Relaxed structures: InGaPAs

In InGaPAs, a fraction x of the As atoms was replaced by Sb. Every composition used one cell of 12 atoms with 3 of these sites, and the atoms and the lattice relaxed.

InGaPAs (Cm), relaxed in PBEsol (VASP):
{"group": "Cm", "cell": {"a": 21.099, "b": 4.06, "c": 6.726, "beta": 90.0}, "sites": [["As", "2a", 0.0565, 0.5, 0.8573], ["As", "2a", 0.2771, 0.5, 0.3869], ["As", "2a", 0.3885, 0.5, 0.858], ["Ga", "2a", 0.0559, 0.5, 0.4927], ["Ga", "2a", 0.2191, 0, 0.5051], ["Ga", "2a", 0.3918, 0.5, 0.4946], ["In", "2a", 0.1134, 0, 0.009], ["In", "2a", 0.2748, 0.5, 0.9954], ["In", "2a", 0.4449, 0, 0.0109], ["P", "2a", 0.1105, 0, 0.3884], ["P", "2a", 0.2214, 0, 0.8565], ["P", "2a", 0.446, 0, 0.3891]]}

InGaPSb (Cm), relaxed in PBEsol (VASP):
{"group": "Cm", "cell": {"a": 21.933, "b": 4.201, "c": 6.992, "beta": 90.0}, "sites": [["Ga", "2a", 0.057, 0.5, 0.478], ["Ga", "2a", 0.2133, 0, 0.5148], ["Ga", "2a", 0.3979, 0.5, 0.4834], ["In", "2a", 0.118, 0, 0.0233], ["In", "2a", 0.2686, 0.5, 0.9821], ["In", "2a", 0.4456, 0, 0.0287], ["P", "2a", 0.11, 0, 0.3886], ["P", "2a", 0.2189, 0, 0.8549], ["P", "2a", 0.4496, 0, 0.3904], ["Sb", "2a", 0.0578, 0.5, 0.8568], ["Sb", "2a", 0.2761, 0.5, 0.3846], ["Sb", "2a", 0.3872, 0.5, 0.8584]]}
